Orthorhombic Sn3Ge3Se3TeS2 from first principles

This crystal was built from SnGeSeTe (Amm2; itself made from GeTe by substitution) by replacing 66.7% of the Te by S in an ordered pattern.

Method
Structure relaxed by PBEsol in the program VASP. Relaxed separately: the machine-learned potential PET-OMAD-S.

Computing times, on virtual CPUs of a shared server
Method | k-points | One run
PBEsol (VASP) | 4×4×4 | 3.2 min on 2 CPUs
r2SCAN (VASP) | 4×4×4 | 6.8 min on 1 CPU
PET-OMAD-S | n/a | under 1 s on 1 CPU
One run is the wall time to compute the 12-atom cell from scratch, at fixed geometry with those k-points, plus any analysis of its bands, orbitals and charges, which differs between methods.

A machine-learned potential finds that this structure, once disturbed, distorts and gains at least 38 meV per atom. Spin-orbit coupling is left out of the properties listed below, though the crystal holds Te. The formation energy's elemental references include the S8 molecule.

Structure
data_Sn3Ge3Se3TeS2
_symmetry_space_group_name_H-M 'Amm2'
_symmetry_Int_Tables_number 38
_cell_length_a 5.787
_cell_length_b 5.767
_cell_length_c 17.305
_cell_angle_alpha 90
_cell_angle_beta 90
_cell_angle_gamma 90
loop_
_atom_site_label
_atom_site_fract_x
_atom_site_fract_y
_atom_site_fract_z
Ge1 0 0 0.0016
Ge2 0 0 0.3291
Ge3 0.5 0 0.831
Se1 0.5 0 0.6788
Se2 0 0 0.1767
Se3 0 0 0.4973
Sn1 0 0 0.6599
Sn2 0.5 0 0.4867
Sn3 0.5 0 0.1602
S1 0.5 0 0.334
S2 0.5 0 0.0017
Te1 0 0 0.8428

Properties
Property | PBEsol | PET-OMAD-S
Band gap (eV) | 0.07 | n/a
Formation energy (eV/atom) | −0.276 | −0.285
Volume per atom (Å³) | 24.06 | 24.07

Stability
At 0 K, PET-OMAD-S finds it unstable, with imaginary vibration at the zone centre (down to 150i cm⁻¹).